Relaxed structures from a DFT study of Ta on Zn's site in ZnSe (F-43m)

They can include metastable forms and reference structures, such as a clean host or a free molecule. Learned potentials proposed many of the starting structures, and made any amorphous part.

A periodic cell (Se64TaZn63, charge +2, atomic moments summing to 0.7 μB), relaxed in r2SCAN:
128
Lattice="-11.333 0 11.333 0 11.333 11.333 -11.333 11.333 0" pbc="T T T"
Zn -5.665 5.667 0.021
Zn -2.908 2.907 0.075
Zn -8.416 8.424 0.073
Zn -2.914 0.074 2.904
Zn -5.688 2.853 2.853
Zn -0.078 2.917 2.911
Zn -8.491 5.656 2.85
Zn -2.844 5.686 2.852
Zn -11.265 8.429 2.903
Zn -5.648 8.487 2.853
Zn -8.427 11.27 2.901
Se -4.25 4.252 4.252
Se -7.084 7.082 4.252
Se -9.923 9.923 4.259
Se -12.743 12.743 4.262
Zn -5.667 0.018 5.666
Zn -8.493 2.848 5.657
Zn -2.842 2.848 5.675
Zn -11.322 5.67 5.664
Zn -5.667 5.669 5.666
Zn -0.013 5.67 5.668
Zn -14.166 8.508 5.68
Zn -8.494 8.492 5.673
Zn -2.842 8.491 5.658
Zn -11.332 11.335 5.702
Zn -5.668 11.317 5.666
Zn -8.5 14.163 5.681
Se -7.084 4.252 7.081
Se -9.921 7.088 7.08
Se -4.25 7.083 7.081
Se -12.753 9.915 7.087
Se -7.091 9.916 7.08
Se -15.578 12.75 7.08
Se -9.915 12.752 7.088
Se -12.748 15.58 7.082
Zn -8.423 0.074 8.429
Zn -11.258 2.917 8.421
Zn -0.073 8.428 8.428
Zn -2.909 11.27 8.432
Zn -5.648 2.852 8.479
Zn -14.168 5.684 8.507
Zn -8.491 5.686 8.48
Zn -2.844 5.656 8.482
Zn -16.982 8.504 8.503
Zn -11.33 8.508 8.503
Zn -5.688 8.487 8.479
Zn -14.163 11.342 8.503
Zn -8.505 11.331 8.504
Zn -11.338 14.165 8.504
Zn -5.683 14.168 8.505
Zn -8.499 16.987 8.507
Se -9.921 4.272 9.915
Se -12.753 7.09 9.914
Se -7.089 7.084 9.913
Se -15.577 9.916 9.915
Se -9.918 9.917 9.916
Se -4.279 9.916 9.911
Se -12.749 12.75 9.916
Se -18.389 12.752 9.914
Se -7.091 12.753 9.914
Se -15.579 15.583 9.913
Se -9.915 15.578 9.915
Se -12.747 18.397 9.918
Zn -8.428 2.909 11.257
Zn -11.334 5.707 11.333
Zn -5.669 5.668 11.312
Zn -2.919 8.424 11.259
Zn -14.164 8.507 11.338
Zn -8.505 8.507 11.327
Zn -16.965 11.336 11.334
Zn -11.334 11.336 11.333
Zn -5.703 11.336 11.332
Zn -14.163 14.165 11.326
Zn -8.505 14.166 11.339
Zn -11.334 16.967 11.333
Ta -11.333 22.648 11.335
Se -12.747 4.272 12.75
Se -12.749 9.917 12.75
Se -9.918 12.75 12.75
Se -21.221 12.759 12.732
Se -9.92 18.398 12.749
Se -12.803 21.233 12.741
Se -15.579 7.084 12.754
Se -9.914 7.09 12.752
Se -18.389 9.916 12.755
Se -7.091 9.915 12.752
Se -15.577 12.753 12.752
Se -4.279 12.752 12.752
Se -18.409 15.59 12.753
Se -12.753 15.578 12.751
Se -7.088 15.583 12.754
Se -15.598 18.406 12.756
Zn -8.5 5.684 14.159
Zn -11.338 8.507 14.163
Zn -5.687 8.503 14.163
Zn -14.163 11.331 14.161
Zn -8.505 11.342 14.163
Zn -16.985 14.168 14.161
Zn -11.33 14.165 14.161
Zn -14.168 16.987 14.158
Se -12.746 7.087 15.586
Se -15.576 9.916 15.586
Se -9.915 9.915 15.579
Se -18.408 12.758 15.588
Se -12.753 12.752 15.578
Se -7.089 12.75 15.587
Se -21.236 15.587 15.587
Se -15.584 15.584 15.584
Se -9.92 15.58 15.584
Se -18.418 18.414 15.586
Se -12.763 18.413 15.583
Se -15.593 21.241 15.588
Zn -8.502 8.508 16.986
Zn -11.335 11.335 16.964
Zn -14.167 14.163 16.984
Zn -17 17.002 17
Se -12.745 9.924 18.406
Se -9.925 12.744 18.404
Se -15.593 12.758 18.411
Se -18.416 15.584 18.415
Se -12.764 15.588 18.412
Se -21.237 18.413 18.417
Se -15.583 18.415 18.414
Se -18.408 21.241 18.412
Se -15.592 15.59 21.246
Se -18.402 18.405 21.243
Se -12.777 12.755 21.271
Se -21.199 21.231 21.258

A periodic cell (Se27TaZn26, charge +3), relaxed in HSE06:
54
Lattice="-8.4998 0 8.4998 0 8.4998 8.4998 -8.4998 8.4998 0" pbc="T T T"
Zn -2.941 2.945 0.125
Zn -5.573 5.58 0.103
Zn -5.663 2.848 2.839
Zn -2.844 5.664 2.844
Zn -2.931 0.122 2.932
Zn -0.12 2.941 2.937
Zn -8.396 5.576 2.93
Zn -5.572 8.402 2.927
Se -4.248 4.243 4.252
Se -7.088 7.09 4.272
Se -9.903 9.906 4.279
Zn -5.566 0.123 5.566
Zn -8.38 2.939 5.565
Zn -0.105 5.578 5.571
Zn -2.933 8.395 5.567
Zn -2.836 2.847 5.663
Zn -11.31 5.698 5.689
Zn -5.656 5.663 5.655
Zn -8.496 8.501 5.706
Zn -5.694 11.316 5.692
Se -7.092 4.275 7.092
Se -9.912 7.086 7.087
Se -4.273 7.09 7.089
Se -12.72 9.905 7.095
Se -7.086 9.912 7.088
Se -9.904 12.727 7.094
Zn -5.563 2.941 8.378
Zn -2.927 5.579 8.393
Zn -8.499 5.713 8.499
Zn -11.294 8.501 8.503
Zn -5.707 8.502 8.496
Zn -8.499 11.3 8.501
Ta -8.491 16.947 8.508
Se -9.906 4.276 9.908
Se -12.726 7.09 9.912
Se -7.086 7.086 9.914
Se -15.622 9.889 9.872
Se -9.912 9.912 9.913
Se -4.278 9.906 9.907
Se -12.749 12.747 9.942
Se -7.092 12.727 9.908
Se -9.924 15.589 9.92
Zn -5.689 5.697 11.309
Zn -8.503 8.502 11.292
Zn -11.308 11.316 11.306
Se -9.909 7.091 12.727
Se -7.094 9.906 12.722
Se -15.556 12.747 12.749
Se -12.748 15.56 12.749
Se -12.749 9.948 12.75
Se -9.943 12.744 12.753
Se -9.865 9.873 15.641
Se -12.748 12.747 15.556
Se -15.576 15.591 15.577

A periodic cell (Se27TaZn26, charge +2, net moment 1 μB), relaxed in HSE06:
54
Lattice="-8.4998 0 8.4998 0 8.4998 8.4998 -8.4998 8.4998 0" pbc="T T T"
Zn -2.884 2.889 0.077
Zn -5.594 5.604 0.072
Zn -5.67 2.848 2.845
Zn -2.838 5.665 2.848
Zn -2.895 0.08 2.893
Zn -0.079 2.909 2.902
Zn -8.437 5.618 2.889
Zn -5.606 8.442 2.89
Se -4.248 4.245 4.251
Se -7.088 7.089 4.26
Se -9.903 9.909 4.265
Zn -5.606 0.079 5.608
Zn -8.423 2.908 5.599
Zn -0.065 5.616 5.608
Zn -2.894 8.44 5.61
Zn -2.828 2.848 5.655
Zn -11.32 5.691 5.684
Zn -5.663 5.664 5.651
Zn -8.496 8.503 5.692
Zn -5.68 11.323 5.69
Se -7.09 4.269 7.085
Se -9.913 7.087 7.086
Se -4.273 7.085 7.08
Se -12.725 9.917 7.083
Se -7.084 9.913 7.088
Se -9.906 12.736 7.087
Zn -5.617 2.889 8.424
Zn -2.903 5.608 8.427
Zn -8.5 5.698 8.499
Zn -11.312 8.505 8.498
Zn -5.688 8.505 8.5
Zn -8.499 11.316 8.5
Ta -8.491 16.944 8.507
Se -9.909 4.269 9.916
Se -12.726 7.085 9.921
Se -7.085 7.087 9.914
Se -15.578 9.91 9.897
Se -9.913 9.914 9.912
Se -4.274 9.917 9.918
Se -12.759 12.741 9.925
Se -7.091 12.736 9.915
Se -9.98 15.567 9.915
Zn -5.679 5.69 11.314
Zn -8.503 8.504 11.307
Zn -11.32 11.324 11.307
Se -9.91 7.09 12.74
Se -7.095 9.91 12.736
Se -9.939 12.748 12.747
Se -12.747 9.944 12.751
Se -15.559 12.748 12.753
Se -12.749 15.575 12.751
Se -9.914 9.899 15.616
Se -12.736 12.739 15.572
Se -15.521 15.561 15.585

A periodic cell (Se27TaZn26, charge +1, net moment 2 μB), relaxed in HSE06:
54
Lattice="-8.4998 0 8.4998 0 8.4998 8.4998 -8.4998 8.4998 0" pbc="T T T"
Zn -2.866 2.874 0.038
Zn -5.621 5.628 0.037
Zn -5.663 2.841 2.837
Zn -2.837 5.669 2.838
Zn -2.871 0.041 2.87
Zn -0.037 2.876 2.866
Zn -8.464 5.628 2.878
Zn -5.626 8.473 2.873
Se -4.249 4.248 4.251
Se -7.083 7.085 4.258
Se -9.913 9.914 4.257
Zn -5.629 0.041 5.629
Zn -8.463 2.874 5.633
Zn -0.036 5.63 5.622
Zn -2.872 8.473 5.628
Zn -2.836 2.841 5.663
Zn -11.323 5.684 5.676
Zn -5.662 5.67 5.662
Zn -8.501 8.507 5.676
Zn -5.679 11.331 5.678
Se -7.084 4.261 7.084
Se -9.914 7.086 7.085
Se -4.258 7.086 7.084
Se -12.741 9.914 7.086
Se -7.085 9.914 7.087
Se -9.914 12.741 7.085
Zn -5.633 2.875 8.461
Zn -2.877 5.63 8.463
Zn -8.5 5.686 8.499
Zn -11.323 8.507 8.499
Zn -5.677 8.507 8.5
Zn -8.5 11.329 8.499
Ta -8.495 16.967 8.504
Se -9.914 4.261 9.916
Se -12.74 7.085 9.918
Se -7.084 7.086 9.915
Se -15.55 9.95 9.947
Se -9.913 9.914 9.914
Se -4.257 9.914 9.915
Se -12.752 12.744 9.927
Se -7.084 12.741 9.916
Se -9.964 15.531 9.964
Zn -5.677 5.683 11.322
Zn -8.499 8.507 11.322
Zn -11.322 11.33 11.32
Se -9.915 7.086 12.743
Se -7.085 9.914 12.743
Se -15.571 12.744 12.747
Se -12.748 9.936 12.751
Se -9.929 12.743 12.755
Se -12.749 15.575 12.75
Se -15.533 15.531 15.537
Se -9.943 9.946 15.558
Se -12.744 12.743 15.572

A periodic cell (Se27TaZn26, net moment 3 μB), relaxed in HSE06:
54
Lattice="-8.4998 0 8.4998 0 8.4998 8.4998 -8.4998 8.4998 0" pbc="T T T"
Zn -2.895 2.894 0.045
Zn -5.661 5.67 0.026
Zn -5.657 2.821 2.841
Zn -2.818 5.649 2.837
Zn -8.474 5.669 2.842
Zn -11.311 8.483 2.843
Zn -5.647 8.477 2.854
Se -4.242 4.235 4.258
Se -7.068 7.068 4.272
Se -9.907 9.91 4.258
Zn -8.451 2.894 5.603
Zn -2.898 8.415 5.599
Zn -5.661 5.649 5.683
Zn -11.328 5.676 5.673
Zn -14.159 8.484 5.688
Zn -8.492 8.501 5.671
Zn -11.323 11.333 5.677
Zn -5.661 11.332 5.673
Se -7.071 4.231 7.106
Se -9.909 7.08 7.091
Se -4.25 7.057 7.106
Se -12.743 9.91 7.092
Se -7.079 9.913 7.09
Se -9.907 12.749 7.092
Zn -8.498 5.668 8.501
Zn -11.33 8.5 8.507
Zn -5.666 8.504 8.502
Zn -14.155 11.317 8.53
Zn -8.493 11.342 8.506
Zn -11.313 14.167 8.526
Se -9.893 4.23 9.928
Se -12.729 7.068 9.931
Se -7.08 7.077 9.919
Se -15.559 9.871 9.942
Se -9.91 9.913 9.919
Se -4.239 9.895 9.929
Se -12.744 12.745 9.927
Se -7.07 12.735 9.931
Se -9.876 15.576 9.928
Zn -5.662 5.672 11.336
Zn -8.497 8.504 11.331
Zn -16.969 11.318 11.346
Zn -11.326 11.332 11.338
Se -9.894 7.057 12.747
Se -12.758 9.92 12.741
Se -9.921 12.77 12.735
Se -7.069 9.895 12.758
Se -15.57 12.745 12.755
Se -12.746 15.585 12.754
Zn -16.973 14.167 14.184
Se -10.133 10.095 15.363
Se -12.766 12.771 15.581
Se -15.575 15.578 15.623
Ta -8.677 8.682 16.826

A periodic cell (Se27TaZn26, charge -1, net moment 2 μB), relaxed in HSE06:
54
Lattice="-8.4998 0 8.4998 0 8.4998 8.4998 -8.4998 8.4998 0" pbc="T T T"
Zn -2.872 5.68 2.813
Se -4.272 4.237 4.23
Se -7.093 7.097 4.215
Se -9.93 9.91 4.24
Zn -8.457 2.976 5.582
Zn -5.689 5.68 5.631
Zn -2.842 2.845 5.66
Zn -8.495 8.504 5.656
Zn -2.03 7.656 6.468
Se -7.07 4.271 7.087
Se -4.328 6.996 7.124
Se -9.93 7.085 7.071
Se -12.762 9.91 7.072
Se -7.085 9.923 7.069
Se -9.93 12.755 7.071
Zn -11.417 2.975 8.542
Zn -8.507 5.687 8.494
Zn -11.345 8.504 8.506
Zn -5.67 8.507 8.477
Zn -14.206 11.297 8.509
Zn -8.519 11.337 8.482
Zn -11.409 14.107 8.553
Se -9.914 4.271 9.931
Se -12.786 7.099 9.91
Se -7.087 7.095 9.912
Se -15.623 9.832 9.88
Se -9.932 9.923 9.915
Se -4.255 9.925 9.902
Se -7.104 12.762 9.897
Se -9.952 15.589 9.857
Se -12.786 12.662 9.958
Zn -5.688 5.648 11.312
Zn -8.522 8.506 11.328
Zn -2.834 8.491 11.313
Zn -16.993 11.299 11.297
Zn -5.693 11.334 11.307
Zn -8.525 14.226 11.284
Zn -14.108 8.601 11.395
Zn -11.418 11.236 11.423
Se -9.874 6.995 12.669
Se -7.098 9.924 12.744
Se -15.541 12.662 12.715
Se -9.951 12.799 12.673
Se -12.775 15.59 12.725
Se -12.624 9.757 12.878
Zn -14.077 11.238 14.084
Zn -16.947 14.106 14.091
Zn -11.351 14.174 14.149
Zn -5.687 8.49 14.166
Se -10.195 10.288 15.303
Se -15.643 15.589 15.549
Se -12.826 12.801 15.552
Ta -8.844 8.742 16.657
Zn -14.217 14.227 16.976

A periodic cell (Se27TaZn26, charge -3), relaxed in HSE06:
54
Lattice="-8.4998 0 8.4998 0 8.4998 8.4998 -8.4998 8.4998 0" pbc="T T T"
Zn -2.156 2.124 0.689
Se -7.149 7.14 4.148
Se -4.307 4.288 4.198
Se -9.962 9.947 4.209
Zn -2.882 2.872 5.628
Zn -5.75 5.74 5.572
Zn -8.531 8.527 5.632
Zn -7.767 2.107 6.354
Zn -2.141 7.738 6.356
Se -9.966 7.095 7.036
Se -12.801 9.944 7.045
Se -7.103 9.946 7.041
Se -9.957 12.78 7.048
Se -7.056 4.346 7.067
Se -4.369 7.013 7.098
Zn -5.715 2.885 8.536
Zn -8.547 5.689 8.457
Zn -11.371 8.527 8.472
Zn -5.706 8.521 8.468
Zn -8.534 11.351 8.471
Zn -2.883 5.686 8.551
Se -15.71 9.939 9.801
Se -9.94 15.676 9.817
Se -9.932 4.344 9.948
Se -12.853 7.139 9.854
Se -7.113 7.081 9.888
Se -9.962 9.945 9.901
Se -7.15 12.827 9.852
Se -4.363 9.889 9.969
Se -12.745 12.722 9.96
Zn -8.471 2.885 11.299
Zn -11.432 5.737 11.252
Zn -5.685 5.67 11.318
Zn -2.882 8.448 11.313
Zn -8.537 8.518 11.297
Zn -14.229 8.687 11.273
Zn -5.745 11.412 11.254
Zn -8.672 14.207 11.285
Zn -11.355 11.353 11.489
Se -9.899 7.003 12.631
Se -7.024 9.882 12.633
Se -12.738 9.825 12.762
Se -15.538 12.719 12.761
Se -9.82 12.717 12.777
Se -12.733 15.515 12.764
Zn -8.45 5.68 14.124
Zn -5.688 8.438 14.121
Zn -14.01 11.349 14.15
Zn -11.346 14.004 14.152
Se -10.402 10.358 15.06
Se -15.679 15.666 15.566
Se -12.712 12.706 15.684
Ta -9.053 9.017 16.441
Zn -14.206 14.196 16.832

A periodic cell (Se27TaZn26, charge -2, net moment 1 μB), relaxed in HSE06:
54
Lattice="-8.4998 0 8.4998 0 8.4998 8.4998 -8.4998 8.4998 0" pbc="T T T"
Zn -2.989 2.975 0.099
Se -4.277 4.267 4.217
Se -7.122 7.108 4.188
Se -9.942 9.931 4.241
Zn -5.723 5.698 5.61
Zn -8.508 8.501 5.649
Zn -2.864 2.861 5.661
Zn -7.803 2.044 6.334
Zn -2.07 7.709 6.384
Se -7.064 4.288 7.066
Se -4.326 6.999 7.103
Se -9.953 7.084 7.057
Se -12.788 9.926 7.062
Se -7.093 9.932 7.058
Se -9.931 12.776 7.062
Zn -5.705 2.873 8.543
Zn -8.524 5.666 8.451
Zn -11.357 8.526 8.49
Zn -5.675 8.507 8.458
Zn -8.525 11.345 8.486
Zn -11.374 14.163 8.566
Se -15.686 9.895 9.825
Se -9.889 15.631 9.838
Se -9.946 4.292 9.925
Se -12.82 7.125 9.886
Se -7.09 7.067 9.875
Se -9.94 9.931 9.915
Se -4.291 9.912 9.926
Se -7.13 12.793 9.891
Se -12.724 12.69 9.968
Zn -8.506 2.824 11.291
Zn -11.4 5.719 11.29
Zn -5.663 5.656 11.292
Zn -8.503 8.503 11.29
Zn -14.201 8.645 11.324
Zn -5.702 11.379 11.282
Zn -8.633 14.163 11.349
Zn -11.307 16.981 11.291
Zn -11.338 11.331 11.498
Se -9.863 6.998 12.642
Se -6.986 9.847 12.64
Se -15.55 12.698 12.709
Se -12.701 15.533 12.71
Se -12.698 9.797 12.792
Se -9.798 12.662 12.82
Zn -14.08 11.273 14.087
Zn -16.925 14.148 14.117
Zn -11.276 14.068 14.093
Zn -14.137 16.918 14.123
Se -10.454 10.361 15.229
Se -12.863 12.844 15.572
Se -15.697 15.693 15.552
Ta -9.022 8.982 16.538
Zn -14.298 14.284 16.943

A periodic cell (Se27TaZn26, charge -1, net moment 4 μB), relaxed in HSE06:
54
Lattice="-8.4998 0 8.4998 0 8.4998 8.4998 -8.4998 8.4998 0" pbc="T T T"
Zn -2.918 2.989 0.081
Se -4.258 4.247 4.242
Se -7.085 7.099 4.213
Se -9.925 9.904 4.226
Zn -8.414 2.994 5.579
Zn -5.662 5.715 5.636
Zn -8.503 8.499 5.646
Zn -8.462 14.091 5.635
Zn -2.848 2.817 5.654
Zn -2.38 8.18 6.119
Se -7.045 4.302 7.09
Se -4.272 7.027 7.141
Se -9.934 7.084 7.067
Se -12.776 9.904 7.076
Se -7.083 9.904 7.071
Se -9.929 12.718 7.072
Zn -5.728 2.796 8.521
Zn -8.51 5.694 8.491
Zn -11.355 8.499 8.498
Zn -5.669 8.508 8.496
Zn -8.511 11.32 8.49
Zn -11.365 14.091 8.539
Zn -5.694 14.173 8.506
Se -15.691 9.843 9.812
Se -12.788 7.1 9.916
Se -7.078 7.083 9.922
Se -9.929 9.905 9.917
Se -4.234 9.906 9.917
Se -12.778 12.665 9.944
Se -7.083 12.717 9.917
Se -9.931 15.51 9.901
Se -9.912 4.301 9.954
Zn -8.482 2.796 11.275
Zn -11.366 5.714 11.337
Zn -8.504 8.509 11.33
Zn -14.182 8.619 11.319
Zn -5.664 11.307 11.334
Zn -14.175 14.131 11.325
Zn -8.493 14.171 11.308
Zn -11.311 16.953 11.311
Zn -11.399 11.244 11.407
Se -9.859 7.026 12.726
Se -15.556 12.665 12.724
Se -9.946 12.778 12.685
Se -12.77 15.578 12.733
Se -12.665 9.758 12.835
Se -7.082 9.907 12.764
Zn -14.093 11.243 14.101
Zn -11.348 14.157 14.153
Zn -14.193 16.954 14.191
Se -10.114 10.373 15.378
Se -12.815 12.778 15.556
Se -15.605 15.514 15.571
Ta -8.856 8.564 16.65

A periodic cell (Se27TaZn26, charge +3), relaxed in DD-RSH-CAM:
54
Lattice="-8.4998 0 8.4998 0 8.4998 8.4998 -8.4998 8.4998 0" pbc="T T T"
Zn -2.936 2.94 0.118
Zn -5.576 5.583 0.099
Zn -5.663 2.846 2.839
Zn -2.843 5.664 2.844
Zn -2.927 0.118 2.928
Zn -0.114 2.936 2.932
Zn -8.4 5.579 2.928
Zn -5.577 8.409 2.922
Se -4.248 4.243 4.252
Se -7.088 7.092 4.271
Se -9.901 9.905 4.278
Zn -5.569 0.118 5.569
Zn -8.388 2.932 5.571
Zn -0.1 5.581 5.574
Zn -2.928 8.403 5.572
Zn -2.835 2.845 5.664
Zn -11.31 5.697 5.689
Zn -5.656 5.663 5.655
Zn -8.495 8.5 5.706
Zn -5.694 11.316 5.692
Se -7.093 4.274 7.093
Se -9.913 7.086 7.087
Se -4.271 7.093 7.09
Se -12.721 9.905 7.097
Se -7.086 9.913 7.087
Se -9.903 12.728 7.096
Zn -5.568 2.936 8.384
Zn -2.924 5.582 8.398
Zn -8.499 5.712 8.499
Zn -11.294 8.5 8.504
Zn -5.706 8.501 8.496
Zn -8.499 11.299 8.501
Ta -8.491 16.945 8.508
Se -9.905 4.275 9.907
Se -12.728 7.092 9.912
Se -7.085 7.086 9.914
Se -15.624 9.889 9.869
Se -9.912 9.912 9.913
Se -4.277 9.905 9.905
Se -12.75 12.747 9.943
Se -7.093 12.729 9.906
Se -9.923 15.592 9.919
Zn -5.689 5.696 11.309
Zn -8.503 8.501 11.293
Zn -11.308 11.316 11.306
Se -9.909 7.093 12.729
Se -7.097 9.905 12.723
Se -15.554 12.747 12.748
Se -12.748 15.559 12.749
Se -12.749 9.952 12.75
Se -9.945 12.745 12.753
Se -9.862 9.873 15.644
Se -12.748 12.747 15.554
Se -15.577 15.593 15.578

A periodic cell (Se27TaZn26, charge +2, net moment 1 μB), relaxed in DD-RSH-CAM:
54
Lattice="-8.4998 0 8.4998 0 8.4998 8.4998 -8.4998 8.4998 0" pbc="T T T"
Zn -2.881 2.89 0.076
Zn -5.587 5.598 0.073
Zn -5.671 2.844 2.842
Zn -2.833 5.668 2.845
Zn -2.896 0.078 2.897
Zn -0.065 2.901 2.896
Zn -8.446 5.618 2.889
Zn -5.609 8.45 2.889
Se -4.248 4.247 4.251
Se -7.092 7.093 4.254
Se -9.899 9.909 4.263
Zn -5.605 0.076 5.604
Zn -8.436 2.9 5.604
Zn -0.056 5.618 5.609
Zn -2.888 8.448 5.612
Zn -2.829 2.843 5.66
Zn -11.319 5.688 5.685
Zn -5.668 5.666 5.654
Zn -8.495 8.504 5.694
Zn -5.678 11.322 5.688
Se -7.097 4.265 7.084
Se -9.914 7.086 7.085
Se -4.27 7.091 7.078
Se -12.731 9.912 7.087
Se -7.083 9.915 7.087
Se -9.902 12.74 7.087
Zn -5.617 2.893 8.424
Zn -2.911 5.6 8.424
Zn -8.5 5.7 8.499
Zn -11.311 8.504 8.499
Zn -5.689 8.504 8.5
Zn -8.499 11.314 8.5
Ta -8.494 16.955 8.505
Se -9.902 4.266 9.915
Se -12.73 7.091 9.921
Se -7.085 7.086 9.916
Se -15.576 9.906 9.878
Se -9.915 9.915 9.912
Se -4.269 9.914 9.914
Se -12.76 12.74 9.931
Se -7.095 12.741 9.914
Se -9.975 15.574 9.898
Zn -5.68 5.688 11.314
Zn -8.503 8.505 11.305
Zn -11.322 11.321 11.31
Se -9.905 7.094 12.746
Se -7.1 9.909 12.74
Se -9.942 12.747 12.748
Se -12.747 9.939 12.752
Se -15.557 12.748 12.753
Se -12.749 15.565 12.751
Se -9.914 9.897 15.63
Se -12.735 12.738 15.569
Se -15.526 15.571 15.603

A periodic cell (Se27TaZn26, charge +1, net moment 2 μB), relaxed in DD-RSH-CAM:
54
Lattice="-8.4998 0 8.4998 0 8.4998 8.4998 -8.4998 8.4998 0" pbc="T T T"
Zn -2.865 2.873 0.037
Zn -5.621 5.628 0.036
Zn -5.664 2.841 2.837
Zn -2.837 5.67 2.838
Zn -2.871 0.041 2.87
Zn -0.036 2.874 2.865
Zn -8.465 5.628 2.879
Zn -5.627 8.475 2.872
Se -4.249 4.248 4.251
Se -7.083 7.087 4.257
Se -9.912 9.914 4.257
Zn -5.629 0.041 5.629
Zn -8.464 2.873 5.635
Zn -0.035 5.63 5.622
Zn -2.87 8.475 5.629
Zn -2.835 2.84 5.663
Zn -11.323 5.683 5.676
Zn -5.662 5.67 5.662
Zn -8.5 8.506 5.677
Zn -5.678 11.33 5.678
Se -7.085 4.261 7.085
Se -9.914 7.086 7.085
Se -4.257 7.087 7.084
Se -12.741 9.914 7.086
Se -7.085 9.914 7.086
Se -9.913 12.742 7.086
Zn -5.634 2.874 8.462
Zn -2.877 5.63 8.463
Zn -8.5 5.686 8.499
Zn -11.322 8.506 8.499
Zn -5.677 8.507 8.5
Zn -8.5 11.329 8.5
Ta -8.495 16.966 8.504
Se -9.914 4.261 9.915
Se -12.741 7.086 9.917
Se -7.084 7.086 9.915
Se -15.552 9.948 9.945
Se -9.913 9.914 9.914
Se -4.257 9.915 9.915
Se -12.753 12.745 9.928
Se -7.084 12.742 9.916
Se -9.963 15.533 9.963
Zn -5.677 5.683 11.322
Zn -8.499 8.506 11.322
Zn -11.322 11.33 11.321
Se -9.915 7.087 12.743
Se -7.086 9.915 12.743
Se -15.569 12.745 12.747
Se -12.748 9.937 12.751
Se -9.93 12.744 12.755
Se -12.749 15.574 12.75
Se -15.534 15.533 15.538
Se -9.941 9.944 15.56
Se -12.744 12.744 15.571

A periodic cell (Se27TaZn26, net moment 3 μB), relaxed in DD-RSH-CAM:
54
Lattice="-8.4998 0 8.4998 0 8.4998 8.4998 -8.4998 8.4998 0" pbc="T T T"
Zn -2.896 2.895 0.044
Zn -5.664 5.672 0.029
Zn -5.655 2.817 2.842
Zn -2.815 5.646 2.837
Zn -8.471 5.67 2.84
Zn -11.309 8.481 2.842
Zn -5.649 8.472 2.852
Se -4.242 4.236 4.258
Se -7.067 7.067 4.276
Se -9.907 9.912 4.257
Zn -8.452 2.895 5.602
Zn -2.901 8.414 5.597
Zn -5.661 5.646 5.686
Zn -11.328 5.676 5.673
Zn -14.16 8.481 5.69
Zn -8.493 8.501 5.671
Zn -11.322 11.332 5.677
Zn -5.661 11.331 5.674
Se -7.072 4.229 7.109
Se -9.909 7.081 7.091
Se -4.249 7.058 7.108
Se -12.743 9.911 7.092
Se -7.079 9.914 7.09
Se -9.907 12.751 7.091
Zn -8.498 5.667 8.502
Zn -11.33 8.5 8.507
Zn -5.666 8.503 8.502
Zn -14.157 11.313 8.534
Zn -8.494 11.341 8.505
Zn -11.31 14.168 8.529
Se -9.891 4.228 9.927
Se -12.726 7.068 9.932
Se -7.08 7.078 9.918
Se -15.562 9.864 9.939
Se -9.91 9.914 9.919
Se -4.237 9.894 9.929
Se -12.744 12.746 9.927
Se -7.069 12.733 9.931
Se -9.869 15.581 9.925
Zn -8.497 8.503 11.33
Zn -16.966 11.314 11.344
Zn -11.326 11.331 11.338
Zn -14.162 14.171 11.336
Se -9.891 7.057 12.747
Se -12.761 9.92 12.738
Se -9.92 12.774 12.732
Se -7.069 9.893 12.759
Se -15.571 12.746 12.755
Se -12.746 15.585 12.754
Zn -16.971 14.168 14.187
Se -10.139 10.099 15.357
Se -12.769 12.775 15.581
Se -15.578 15.583 15.631
Ta -8.682 8.689 16.821

A periodic cell (Se27TaZn26, charge -1, net moment 2 μB), relaxed in DD-RSH-CAM:
54
Lattice="-8.4998 0 8.4998 0 8.4998 8.4998 -8.4998 8.4998 0" pbc="T T T"
Zn -2.876 5.677 2.81
Se -4.272 4.236 4.23
Se -7.094 7.098 4.213
Se -9.93 9.912 4.242
Zn -8.464 2.974 5.579
Zn -5.692 5.677 5.627
Zn -2.841 2.847 5.661
Zn -8.495 8.503 5.656
Zn -2.048 7.669 6.45
Se -7.072 4.267 7.089
Se -4.334 6.998 7.124
Se -9.93 7.085 7.071
Se -12.76 9.912 7.072
Se -7.089 9.929 7.068
Se -9.933 12.771 7.067
Zn -11.42 2.974 8.535
Zn -8.507 5.686 8.495
Zn -11.345 8.503 8.506
Zn -5.672 8.512 8.477
Zn -14.207 11.292 8.513
Zn -8.523 11.346 8.478
Zn -11.412 14.109 8.56
Se -9.947 15.6 9.847
Se -9.912 4.267 9.93
Se -12.788 7.1 9.909
Se -7.087 7.099 9.911
Se -15.616 9.817 9.888
Se -9.932 9.93 9.911
Se -4.252 9.924 9.902
Se -7.103 12.762 9.898
Se -12.785 12.654 9.967
Zn -5.689 5.648 11.311
Zn -8.522 8.513 11.326
Zn -2.831 8.488 11.314
Zn -16.989 11.294 11.296
Zn -5.693 11.33 11.307
Zn -8.526 14.231 11.277
Zn -14.095 8.599 11.408
Zn -11.416 11.223 11.435
Se -9.875 6.998 12.663
Se -7.098 9.924 12.748
Se -15.532 12.654 12.716
Se -9.953 12.804 12.666
Se -12.775 15.589 12.725
Se -12.596 9.727 12.906
Zn -14.064 11.224 14.086
Zn -16.941 14.109 14.087
Zn -11.351 14.172 14.149
Zn -5.686 8.488 14.169
Se -10.211 10.277 15.287
Se -12.833 12.806 15.55
Se -15.653 15.6 15.554
Ta -8.838 8.762 16.663
Zn -14.224 14.232 16.976
